Relaxed structures: MgWRh2

In MgWRh2, every W atom was replaced by V, Nb or Ta. Each began in the structure of MgWRh2, and the atoms and the lattice relaxed within its symmetry.

MgWRh2 (P4/mmm), relaxed in TM (VASP):
{"group": "P4/mmm", "cell": {"a": 2.857, "c": 7.21}, "sites": [["Mg", "1a", 0, 0, 0], ["Rh", "2h", 0.5, 0.5, 0.2533], ["W", "1b", 0, 0, 0.5]]}

MgVRh2 (P4/mmm), relaxed in r2SCAN (our DFT code):
{"group": "P4/mmm", "cell": {"a": 2.922, "c": 6.687}, "sites": [["Mg", "1a", 0, 0, 0], ["Rh", "2h", 0.5, 0.5, 0.2726], ["V", "1b", 0, 0, 0.5]]}

MgVRh2 (P4/mmm), relaxed in TM (VASP):
{"group": "P4/mmm", "cell": {"a": 2.915, "c": 6.674}, "sites": [["Mg", "1a", 0, 0, 0], ["Rh", "2h", 0.5, 0.5, 0.2689], ["V", "1b", 0, 0, 0.5]]}

MgNbRh2 (P4/mmm), relaxed in r2SCAN (our DFT code):
{"group": "P4/mmm", "cell": {"a": 3.048, "c": 6.638}, "sites": [["Mg", "1a", 0, 0, 0], ["Nb", "1b", 0, 0, 0.5], ["Rh", "2h", 0.5, 0.5, 0.2528]]}

MgNbRh2 (P4/mmm), relaxed in TM (VASP):
{"group": "P4/mmm", "cell": {"a": 3.029, "c": 6.651}, "sites": [["Mg", "1a", 0, 0, 0], ["Nb", "1b", 0, 0, 0.5], ["Rh", "2h", 0.5, 0.5, 0.2494]]}

MgTaRh2 (P4/mmm), relaxed in TM (VASP):
{"group": "P4/mmm", "cell": {"a": 3.031, "c": 6.695}, "sites": [["Mg", "1a", 0, 0, 0], ["Rh", "2h", 0.5, 0.5, 0.2548], ["Ta", "1b", 0, 0, 0.5]]}

MgTaRh2 (P4/mmm), held on the lattice of MgWRh2, relaxed in PBEsol (our DFT code):
{"group": "P4/mmm", "cell": {"a": 2.845, "c": 7.222}, "sites": [["Mg", "1a", 0, 0, 0], ["Rh", "2h", 0.5, 0.5, 0.253], ["Ta", "1b", 0, 0, 0.5]]}

MgTaRh2 (P4/mmm), held on the lattice of MgWRh2, relaxed in r2SCAN (our DFT code):
{"group": "P4/mmm", "cell": {"a": 2.862, "c": 7.2}, "sites": [["Mg", "1a", 0, 0, 0], ["Rh", "2h", 0.5, 0.5, 0.2521], ["Ta", "1b", 0, 0, 0.5]]}

MgTaRh2 (P4/mmm), held on the lattice of MgWRh2, relaxed in TM (VASP):
{"group": "P4/mmm", "cell": {"a": 2.857, "c": 7.21}, "sites": [["Mg", "1a", 0, 0, 0], ["Rh", "2h", 0.5, 0.5, 0.2502], ["Ta", "1b", 0, 0, 0.5]]}
